Trigonal HgCoO2 from first principles

HgCoO2 was built from HgZnO2 (R3m; itself made from ZnO by substitution) by replacing Zn by Co.

Method
Structure relaxed by PBEsol in the program VASP. Also run on that structure: TPSS (VASP) and LDA (Quantum ESPRESSO).

Computing times, on virtual CPUs of a shared server
Method | k-points | One run
PBEsol (VASP) | 12×12×12 | not given
LDA (Quantum ESPRESSO) | 12×12×12 | 3 min on 6 CPUs
TPSS (VASP) | 12×12×12 | not given
One run is the wall time to compute the 4-atom cell from scratch, at fixed geometry with those k-points, plus any analysis of its bands, orbitals and charges, which differs between methods.

The cell's proportions changed by 31% as it relaxed. The density of states is a broadened average over interpolated bands, and can be 20% or more from the value at the Fermi level itself. PBEsol often misses the gap of magnetic compounds like this one. The Fermi velocity is from interpolated bands, which at times puts it 10 to 20% too low. Bulk HgCoO2 was computed with parallel spins. At its relaxed geometry under PBEsol, one antiparallel start ends about 25 meV per magnetic atom lower, so the moment, gap and stability given are not the ground state's.

Structure
The crystal is trigonal (R3m). Its primitive cell in POSCAR format:
HgCoO2
1.0
-2.9919 0 0
-1.4959 -2.591 0
1.4959 0.8637 7.0039
O Co Hg
2 1 1
Direct
0.3539 0.3539 0.0618
0.9106 0.9106 0.7318
0.9909 0.9909 0.9728
0.4945 0.4945 0.4835

Properties
Property | PBEsol | TPSS | LDA
Formation energy (eV/atom) | −0.455 | n/a | n/a
Spin moment per atom (μB) | 0.17 | 0.25 | 0.11
Volume per atom (Å³) | 13.57 | n/a | n/a
Density of states at E_F (states/eV per atom) | 0.57 | 0.34 | 0.69
Mean Fermi velocity (10⁵ m/s) | 1.9 | 2.2 | 1.8

It has no band gap in PBEsol, and the states at the Fermi level are mainly Co d and O p. The machine-learned potential SevenNet-l3i5 has no result, as it relaxes the crystal to another structure.